Relaxed structures: NbRu2Al

The Al and Nb atoms of NbRu2Al were arranged in different patterns on the sites that they share. All patterns used one cell of 16 atoms with 8 of these sites, and the atoms and the lattice relaxed.

NbRu2Al (P4/mmm), P4/mmm order with 67% unlike pairs, relaxed in r2SCAN (VASP):
{"group": "P4/mmm", "cell": {"a": 4.309, "c": 3.133}, "sites": [["Al", "1a", 0, 0, 0], ["Nb", "1c", 0.5, 0.5, 0], ["Ru", "2e", 0, 0.5, 0.5]]}

NbRu2Al (P4/mmm), P4/mmm order with 67% unlike pairs, relaxed in PBEsol (GPAW):
{"group": "P4/mmm", "cell": {"a": 4.286, "c": 3.121}, "sites": [["Al", "1a", 0, 0, 0], ["Nb", "1c", 0.5, 0.5, 0], ["Ru", "2e", 0, 0.5, 0.5]]}

NbRu2Al (Pm-3m), relaxed in PBEsol (GPAW):
{"group": "Pm-3m", "cell": {"a": 6.126}, "sites": [["Al", "1b", 0.5, 0.5, 0.5], ["Al", "3c", 0, 0.5, 0.5], ["Nb", "1a", 0, 0, 0], ["Nb", "3d", 0, 0, 0.5], ["Ru", "8g", 0.2529, 0.2529, 0.2529]]}

NbRu2Al (P4/mmm), P4/mmm order with 33% unlike pairs, relaxed in r2SCAN (VASP):
{"group": "P4/mmm", "cell": {"a": 3.101, "c": 6.071}, "sites": [["Al", "1b", 0, 0, 0.5], ["Nb", "1a", 0, 0, 0], ["Ru", "2h", 0.5, 0.5, 0.2552]]}

NbRu2Al (P4/mmm), P4/mmm order with 33% unlike pairs, relaxed in PBEsol (GPAW):
{"group": "P4/mmm", "cell": {"a": 3.084, "c": 6.047}, "sites": [["Al", "1b", 0, 0, 0.5], ["Nb", "1a", 0, 0, 0], ["Ru", "2h", 0.5, 0.5, 0.2551]]}
